Relaxed structures: Hf2ZrN2

In Hf2ZrN2, one N atom in 14 (next to 3 Hf and 3 Zr) was replaced by H or C. All runs used one cell of 35 atoms, in which the atoms and the lattice relaxed.

Hf2ZrN2 (R3m), relaxed in r2SCAN (VASP):
{"group": "R3m", "cell": {"a": 3.218, "c": 23.45}, "sites": [["Hf", "3a", 0, 0, 0.0001], ["Hf", "3a", 0, 0, 0.2216], ["N", "3a", 0, 0, 0.3863], ["N", "3a", 0, 0, 0.6125], ["Zr", "3a", 0, 0, 0.7795]]}

Hf2ZrN2 (R3m), relaxed in PBEsol (VASP):
{"group": "R3m", "cell": {"a": 3.202, "c": 23.241}, "sites": [["Hf", "3a", 0, 0, 0.7779], ["Hf", "3a", 0, 0, 0.9999], ["N", "3a", 0, 0, 0.3884], ["N", "3a", 0, 0, 0.6125], ["Zr", "3a", 0, 0, 0.2213]]}

H substituting for N (next to 3 Hf and 3 Zr) in Hf2ZrN2 (R3m), 1 in 14, relaxed in r2SCAN (VASP):
{"group": "R3", "cell": {"a": 8.523, "c": 23.404}, "sites": [["H", "3a", 0, 0, 0.5257], ["Hf", "3a", 0, 0, 0.1438], ["Hf", "3a", 0, 0, 0.3649], ["Hf", "9b", 0.0463, 0.2374, 0.8104], ["Hf", "9b", 0.0483, 0.2387, 0.0316], ["Hf", "9b", 0.1394, 0.7152, 0.1415], ["Hf", "9b", 0.1418, 0.714, 0.3651], ["N", "3a", 0, 0, 0.7555], ["N", "9b", 0.0464, 0.2368, 0.1963], ["N", "9b", 0.0486, 0.2403, 0.4213], ["N", "9b", 0.1422, 0.7141, 0.7556], ["N", "9b", 0.1433, 0.714, 0.5297], ["Zr", "3a", 0, 0, 0.9227], ["Zr", "9b", 0.0489, 0.245, 0.5896], ["Zr", "9b", 0.1408, 0.7126, 0.9214]]}

H substituting for N (next to 3 Hf and 3 Zr) in Hf2ZrN2 (R3m), 1 in 14, relaxed in PBEsol (VASP):
{"group": "R3", "cell": {"a": 8.478, "c": 23.21}, "sites": [["H", "3a", 0, 0, 0.9559], ["Hf", "3a", 0, 0, 0.5723], ["Hf", "3a", 0, 0, 0.7941], ["Hf", "9b", 0.0463, 0.2375, 0.2389], ["Hf", "9b", 0.0482, 0.2386, 0.4606], ["Hf", "9b", 0.1392, 0.7154, 0.57], ["Hf", "9b", 0.1418, 0.7139, 0.7942], ["N", "3a", 0, 0, 0.183], ["N", "9b", 0.047, 0.2373, 0.6259], ["N", "9b", 0.0484, 0.2402, 0.8492], ["N", "9b", 0.1422, 0.7137, 0.1833], ["N", "9b", 0.1432, 0.7145, 0.9594], ["Zr", "3a", 0, 0, 0.3505], ["Zr", "9b", 0.0486, 0.2438, 0.0175], ["Zr", "9b", 0.1408, 0.713, 0.3492]]}

C substituting for N (next to 3 Hf and 3 Zr) in Hf2ZrN2 (R3m), 1 in 14, relaxed in r2SCAN (VASP):
{"group": "R3", "cell": {"a": 8.525, "c": 23.487}, "sites": [["C", "3a", 0, 0, 0.9594], ["Hf", "3a", 0, 0, 0.5714], ["Hf", "3a", 0, 0, 0.793], ["Hf", "9b", 0.0477, 0.2384, 0.2382], ["Hf", "9b", 0.0488, 0.2384, 0.4595], ["Hf", "9b", 0.1427, 0.7144, 0.7931], ["Hf", "9b", 0.1443, 0.7139, 0.5719], ["N", "3a", 0, 0, 0.1842], ["N", "9b", 0.0465, 0.2367, 0.6244], ["N", "9b", 0.0476, 0.2392, 0.8501], ["N", "9b", 0.1435, 0.7137, 0.9577], ["N", "9b", 0.1444, 0.7154, 0.1837], ["Zr", "3a", 0, 0, 0.3508], ["Zr", "9b", 0.0481, 0.2392, 0.0175], ["Zr", "9b", 0.1422, 0.7131, 0.351]]}

C substituting for N (next to 3 Hf and 3 Zr) in Hf2ZrN2 (R3m), 1 in 14, relaxed in PBEsol (VASP):
{"group": "R3", "cell": {"a": 8.483, "c": 23.268}, "sites": [["C", "3a", 0, 0, 0.3253], ["Hf", "3a", 0, 0, 0.492], ["Hf", "3a", 0, 0, 0.7143], ["Hf", "9b", 0.0474, 0.8104, 0.3807], ["Hf", "9b", 0.0478, 0.8093, 0.1585], ["Hf", "9b", 0.1425, 0.4284, 0.7142], ["Hf", "9b", 0.144, 0.4282, 0.4921], ["N", "3a", 0, 0, 0.1026], ["N", "9b", 0.0473, 0.81, 0.9934], ["N", "9b", 0.0486, 0.8108, 0.7697], ["N", "9b", 0.1419, 0.4277, 0.1032], ["N", "9b", 0.1431, 0.4295, 0.3267], ["Zr", "3a", 0, 0, 0.936], ["Zr", "9b", 0.0463, 0.8088, 0.6024], ["Zr", "9b", 0.142, 0.4272, 0.9357]]}
